Relaxed structures: AgAlS2

A uniaxial stress strained AgAlS2 along [1-100]. Positive strain is tensile. Indices refer to the conventional cell of the ordered crystal (R-3m). The atoms and the rest of the lattice relaxed, so that the only stress is the imposed one.

AgAlS2 (R-3m), -1.2% uniaxial strain along [1-100], relaxed in HSE06 (VASP):
{"group": "C2/m", "cell": {"a": 6.054, "b": 3.553, "c": 7.601, "beta": 106.67}, "sites": [["Ag", "2a", 0, 0, 0], ["Al", "2d", 0, 0.5, 0.5], ["S", "4i", 0.103, 0, 0.3244]]}

AgAlS2 (R-3m), -1.2% uniaxial strain along [1-100], relaxed in PBEsol (VASP):
{"group": "C2/m", "cell": {"a": 6.006, "b": 3.525, "c": 7.542, "beta": 106.53}, "sites": [["Ag", "2a", 0, 0, 0], ["Al", "2d", 0, 0.5, 0.5], ["S", "4i", 0.1021, 0, 0.3219]]}

AgAlS2 (R-3m), -1.2% uniaxial strain along [1-100], relaxed in r2SCAN (VASP):
{"group": "C2/m", "cell": {"a": 6.033, "b": 3.541, "c": 7.602, "beta": 106.7}, "sites": [["Ag", "2a", 0, 0, 0], ["Al", "2d", 0, 0.5, 0.5], ["S", "4i", 0.1022, 0, 0.3234]]}

AgAlS2 (R-3m), -2.4% uniaxial strain along [1-100], relaxed in HSE06 (VASP):
{"group": "C2/m", "cell": {"a": 5.982, "b": 3.571, "c": 7.653, "beta": 108.01}, "sites": [["Ag", "2a", 0, 0, 0], ["Al", "2d", 0, 0.5, 0.5], ["S", "4i", 0.0958, 0, 0.3238]]}

AgAlS2 (R-3m), -2.4% uniaxial strain along [1-100], relaxed in PBEsol (VASP):
{"group": "C2/m", "cell": {"a": 5.934, "b": 3.543, "c": 7.591, "beta": 107.81}, "sites": [["Ag", "2a", 0, 0, 0], ["Al", "2d", 0, 0.5, 0.5], ["S", "4i", 0.0945, 0, 0.3213]]}

AgAlS2 (R-3m), -2.4% uniaxial strain along [1-100], relaxed in r2SCAN (VASP):
{"group": "C2/m", "cell": {"a": 5.962, "b": 3.558, "c": 7.657, "beta": 108.13}, "sites": [["Ag", "2a", 0, 0, 0], ["Al", "2d", 0, 0.5, 0.5], ["S", "4i", 0.0945, 0, 0.3228]]}

AgAlS2 (R-3m), -3.6% uniaxial strain along [1-100], relaxed in HSE06 (VASP):
{"group": "C2/m", "cell": {"a": 5.913, "b": 3.589, "c": 7.708, "beta": 109.53}, "sites": [["Ag", "2a", 0, 0, 0], ["Al", "2d", 0, 0.5, 0.5], ["S", "4i", 0.0874, 0, 0.3229]]}

AgAlS2 (R-3m), -3.6% uniaxial strain along [1-100], relaxed in PBEsol (VASP):
{"group": "C2/m", "cell": {"a": 5.863, "b": 3.562, "c": 7.632, "beta": 108.98}, "sites": [["Ag", "2a", 0, 0, 0], ["Al", "2d", 0, 0.5, 0.5], ["S", "4i", 0.0871, 0, 0.3206]]}

AgAlS2 (R-3m), -3.6% uniaxial strain along [1-100], relaxed in r2SCAN (VASP):
{"group": "C2/m", "cell": {"a": 5.893, "b": 3.577, "c": 7.71, "beta": 109.65}, "sites": [["Ag", "2a", 0, 0, 0], ["Al", "2d", 0, 0.5, 0.5], ["S", "4i", 0.086, 0, 0.3219]]}

AgAlS2 (R-3m), -3.6% uniaxial strain along [1-100], other dimensions held, relaxed in HSE06 (VASP):
{"group": "C2/m", "cell": {"a": 5.907, "b": 3.538, "c": 7.539, "beta": 105.14}, "sites": [["Ag", "2a", 0, 0, 0], ["Al", "2d", 0, 0.5, 0.5], ["S", "4i", 0.1056, 0, 0.3233]]}

AgAlS2 (R-3m), -3.6% uniaxial strain along [1-100], other dimensions held, relaxed in PBEsol (VASP):
{"group": "C2/m", "cell": {"a": 5.86, "b": 3.509, "c": 7.483, "beta": 105.13}, "sites": [["Ag", "2a", 0, 0, 0], ["Al", "2d", 0, 0.5, 0.5], ["S", "4i", 0.1039, 0, 0.3209]]}

AgAlS2 (R-3m), -3.6% uniaxial strain along [1-100], other dimensions held, relaxed in r2SCAN (VASP):
{"group": "C2/m", "cell": {"a": 5.886, "b": 3.525, "c": 7.537, "beta": 105.09}, "sites": [["Ag", "2a", 0, 0, 0], ["Al", "2d", 0, 0.5, 0.5], ["S", "4i", 0.1052, 0, 0.3224]]}
